Relaxed structures: PtAg

In PtAg, every Ag atom was replaced by Cu, Zn or Au. Each began in the structure of PtAg, and the atoms and the lattice relaxed within its symmetry.

PtAg (Pmmn), relaxed in PBEsol (VASP):
{"group": "Pmmn", "origin": 2, "cell": {"a": 2.787, "b": 4.687, "c": 4.822}, "sites": [["Ag", "2b", 0.25, 0.75, 0.5328], ["Pt", "2a", 0.25, 0.25, 0.9733]]}

PtAg (Pmmn), relaxed in r2SCAN (VASP):
{"group": "Pmmn", "origin": 2, "cell": {"a": 2.803, "b": 4.758, "c": 4.869}, "sites": [["Ag", "2b", 0.25, 0.75, 0.5094], ["Pt", "2a", 0.25, 0.25, 0.9926]]}

PtCu (Pmmn), relaxed in PBEsol (VASP):
{"group": "Pmmn", "origin": 2, "cell": {"a": 2.732, "b": 4.475, "c": 4.42}, "sites": [["Cu", "2b", 0.25, 0.75, 0.5646], ["Pt", "2a", 0.25, 0.25, 0.9353]]}

PtZn (Pmmn), relaxed in PBEsol (VASP):
{"group": "Pmmn", "origin": 2, "cell": {"a": 2.816, "b": 4.546, "c": 4.473}, "sites": [["Pt", "2a", 0.25, 0.25, 0.8871], ["Zn", "2b", 0.25, 0.75, 0.6051]]}

PtZn (Pmmn), relaxed in r2SCAN (VASP):
{"group": "Pmmn", "origin": 2, "cell": {"a": 2.846, "b": 4.592, "c": 4.469}, "sites": [["Pt", "2a", 0.25, 0.25, 0.8814], ["Zn", "2b", 0.25, 0.75, 0.6099]]}

PtZn (Pmmn), relaxed in mBEEF (VASP):
{"group": "Pmmn", "origin": 2, "cell": {"a": 2.783, "b": 4.537, "c": 4.489}, "sites": [["Pt", "2a", 0.25, 0.25, 0.8864], ["Zn", "2b", 0.25, 0.75, 0.6072]]}

PtAu (Cmmm), relaxed in PBEsol (VASP):
{"group": "Cmmm", "cell": {"a": 2.781, "b": 4.804, "c": 4.815}, "sites": [["Au", "2c", 0, 0.5, 0.5], ["Pt", "2a", 0, 0, 0]]}

PtAu (Cmmm), relaxed in mBEEF (VASP):
{"group": "Cmmm", "cell": {"a": 2.73, "b": 4.813, "c": 4.831}, "sites": [["Au", "2c", 0, 0.5, 0.5], ["Pt", "2a", 0, 0, 0]]}

PtZn (Pmmn), held on the lattice of PtAg, relaxed in PBEsol (VASP):
{"group": "Pmmn", "origin": 2, "cell": {"a": 2.787, "b": 4.687, "c": 4.823}, "sites": [["Pt", "2a", 0.25, 0.25, 0.8699], ["Zn", "2b", 0.25, 0.75, 0.6194]]}

PtZn (Pmmn), held on the lattice of PtAg, relaxed in r2SCAN (VASP):
{"group": "Pmmn", "origin": 2, "cell": {"a": 2.803, "b": 4.759, "c": 4.869}, "sites": [["Pt", "2a", 0.25, 0.25, 0.8575], ["Zn", "2b", 0.25, 0.75, 0.6278]]}

PtZn (Pmmn), held on the lattice of PtAg, relaxed in mBEEF (VASP):
{"group": "Pmmn", "origin": 2, "cell": {"a": 2.757, "b": 4.722, "c": 4.868}, "sites": [["Pt", "2a", 0.25, 0.25, 0.8659], ["Zn", "2b", 0.25, 0.75, 0.62]]}
